TaIrO4 (Pmmm)

TaIrO4 was modelled from TaNbO4 (Pmmm; itself made from NbO2 by substitution) by replacing Nb by Ru, then replacing Ru by Ir.

r2SCAN: meta-GGA DFT (VASP), gave the structure
PET-OMat-S: machine-learned potential, relaxed for itself

Computing times, on virtual CPUs of a shared AMD EPYC server
Method | k-points | One run
r2SCAN (VASP) | 10×5×5 | not given
r2SCAN (GPAW) | 10×5×5 | 8.8 min on 8 CPUs
SCAN (VASP) | 10×5×5 | not given
HSE06 (VASP) | 6×3×3 | not given
PET-OMat-S | n/a | under 1 s on 1 CPU
One run is the wall time to compute the 12-atom cell from scratch, at fixed geometry with those k-points, plus any analysis of its bands, orbitals and charges, which differs between methods.

The density of states is a broadened average over interpolated bands, and can be 20% or more from the value at the Fermi level itself. A review of the runs doubts the density of states from r2SCAN (VASP) and SCAN (VASP), as the average over energy may be far from the value at the Fermi level itself, and can even change the other way.

Formation energy (eV/atom): r2SCAN gives −1.959
Volume per atom (Å³): r2SCAN gives 11.37, PET-OMat-S gives 11.54
Bulk modulus (GPa): PET-OMat-S gives 244
Density of states within 0.4 eV of E_F (states/eV per atom): r2SCAN gives 0.35

It has no band gap in r2SCAN, and the states at the Fermi level are mainly Ir d and Ta d.

At 0 K, PET-OMat-S finds a vibration that is very soft or unstable.

The crystal is orthorhombic (Pmmm). Its primitive cell in POSCAR format:
TaIrO4
1.0
0 -3.1293 0
0 0 6.5814
-6.6247 0 0
O Ir Ta
8 2 2
Direct
0 0 0.3055
0.5 0.3075 0.5
0 0 0.6945
0.5 0.6925 0.5
0 0.5 0.8022
0.5 0.7981 0
0 0.5 0.1978
0.5 0.2019 0
0.5 0 0.5
0 0 0
0.5 0.5 0
0 0.5 0.5